Relaxed structures: Pb5STe4

Films of Pb5STe4 were cut with (100) or (110) faces. Each has the bulk's composition, and bare surfaces. Indices refer to the conventional cell of the ordered crystal (C2/m). On the cubic axes of the simpler crystal in which S and Te aren't told apart, (100) is of the type {211} and (110) is of the type {321}. The in-plane lattice was held at the bulk's, and all atoms relaxed.

Pb5STe4 (C2/m), relaxed in HSE06:
{"group": "C2/m", "cell": {"a": 15.017, "b": 4.53, "c": 11.088, "beta": 119.47}, "sites": [["Pb", "2a", 0, 0, 0], ["Pb", "4i", 0.0898, 0.5, 0.407], ["Pb", "4i", 0.1923, 0, 0.7825], ["S", "2c", 0, 0, 0.5], ["Te", "4i", 0.1066, 0.5, 0.9059], ["Te", "4i", 0.1947, 0, 0.3068]]}

The (100) surface of Pb5STe4 (C2/m), 12.9 Å film, relaxed in HSE06:
20
Lattice="11.088 0 0 0 4.5306 0 0 0 24.4794" pbc="T T F"
Te 5.714 2.265 6.216
Pb 10.534 2.265 6.89
Te 1.389 0 7.408
Pb 7.227 0 7.519
Pb 3.834 2.265 8.64
S 9.331 2.265 9.305
Te 5.486 0 10.08
Pb 10.894 0 10.258
Te 1.93 2.265 11.487
Pb 7.554 2.265 11.575
Pb 3.521 0 12.904
Te 9.145 0 12.993
Pb 0.181 2.265 14.222
Te 5.589 2.265 14.399
S 1.744 0 15.174
Pb 7.241 0 15.839
Pb 3.848 2.265 16.96
Te 9.686 2.265 17.071
Pb 0.541 0 17.589
Te 5.361 0 18.264

The (100) surface of Pb5STe4 (C2/m), 12.9 Å film, relaxed in PBEsol:
20
Lattice="10.9527 0 0 0 4.4802 0 0 0 24.4794" pbc="T T F"
Te 5.741 2.24 6.325
Pb 10.426 2.24 6.964
Te 1.438 0 7.521
Pb 7.266 0 7.651
Pb 3.795 2.24 8.675
S 9.164 2.24 9.335
Te 5.451 0 10.164
Pb 10.745 0 10.308
Te 1.892 2.24 11.43
Pb 7.429 2.24 11.617
Pb 3.511 0 12.862
Te 9.048 0 13.049
Pb 0.195 2.24 14.171
Te 5.489 2.24 14.315
S 1.776 0 15.144
Pb 7.145 0 15.804
Pb 3.674 2.24 16.829
Te 9.502 2.24 16.958
Pb 0.514 0 17.515
Te 5.199 0 18.154

The (100) surface of Pb5STe4 (C2/m), 12.9 Å film, relaxed in r2SCAN:
20
Lattice="11.1104 0 0 0 4.5435 0 0 0 24.4794" pbc="T T F"
Te 5.748 2.272 6.21
Pb 10.544 2.272 6.877
Te 1.389 0 7.396
Pb 7.271 0 7.52
Pb 3.85 2.272 8.63
S 9.34 2.272 9.303
Te 5.507 0 10.079
Pb 10.913 0 10.254
Te 1.929 2.272 11.479
Pb 7.567 2.272 11.58
Pb 3.53 0 12.899
Te 9.169 0 13
Pb 0.184 2.272 14.225
Te 5.59 2.272 14.4
S 1.757 0 15.177
Pb 7.247 0 15.849
Pb 3.827 2.272 16.959
Te 9.709 2.272 17.084
Pb 0.554 0 17.602
Te 5.35 0 18.27

The (110) surface of Pb5STe4 (C2/m), 8.5 Å film, relaxed in HSE06:
20
Lattice="7.8423 0.0034 0 -2.6238 9.7798 0 0 0 20.719" pbc="T T F"
Te 1.369 1.394 6.452
Pb 3.528 6.139 6.897
Te 5.216 3.712 7.202
Pb -0.226 8.605 7.491
Pb 6.764 0.996 8.192
S 1.501 5.509 8.513
Pb 2.644 2.918 8.827
Te 5.079 7.781 8.99
Pb -1.074 4.971 9.733
Te 1.299 9.704 9.907
Te -0.011 2.175 10.812
Pb 2.361 6.908 10.986
Te 4.051 4.101 11.729
Pb -1.357 8.96 11.892
S -0.213 6.369 12.206
Pb 4.99 1.106 12.527
Pb 1.514 3.274 13.229
Te 3.913 8.17 13.517
Pb 5.602 5.743 13.822
Te 2.542 0.705 14.267

The (110) surface of Pb5STe4 (C2/m), 8.5 Å film, relaxed in PBEsol:
20
Lattice="7.7505 0.0004 0 -2.5969 9.6641 0 0 0 20.719" pbc="T T F"
Te 1.364 1.306 6.459
Pb 3.522 6.093 6.963
Te 5.172 3.64 7.248
Pb -0.196 8.412 7.565
Pb 6.66 0.953 8.187
S 1.43 5.494 8.497
Pb 2.569 2.865 8.814
Te 5.025 7.674 9.107
Pb -1.074 4.898 9.772
Te 1.279 9.645 9.913
Te -0.011 2.091 10.806
Pb 2.342 6.838 10.947
Te 3.993 4.063 11.612
Pb -1.301 8.871 11.905
S -0.163 6.242 12.222
Pb 4.955 1.12 12.533
Pb 1.463 3.324 13.154
Te 3.847 8.097 13.471
Pb 5.496 5.644 13.756
Te 2.501 0.766 14.26

The (110) surface of Pb5STe4 (C2/m), 8.5 Å film, relaxed in r2SCAN:
20
Lattice="7.8591 0.0012 0 -2.6322 9.803 0 0 0 20.719" pbc="T T F"
Te 1.376 1.392 6.441
Pb 3.536 6.165 6.89
Te 5.235 3.728 7.189
Pb -0.22 8.614 7.489
Pb 6.773 0.998 8.18
S 1.501 5.521 8.507
Pb 2.652 2.923 8.817
Te 5.091 7.799 8.992
Pb -1.07 4.987 9.726
Te 1.297 9.724 9.912
Te -0.01 2.182 10.807
Pb 2.357 6.918 10.993
Te 4.055 4.107 11.727
Pb -1.365 8.982 11.902
S -0.214 6.384 12.212
Pb 5.005 1.105 12.539
Pb 1.506 3.292 13.231
Te 3.911 8.179 13.53
Pb 5.609 5.742 13.829
Te 2.543 0.711 14.278
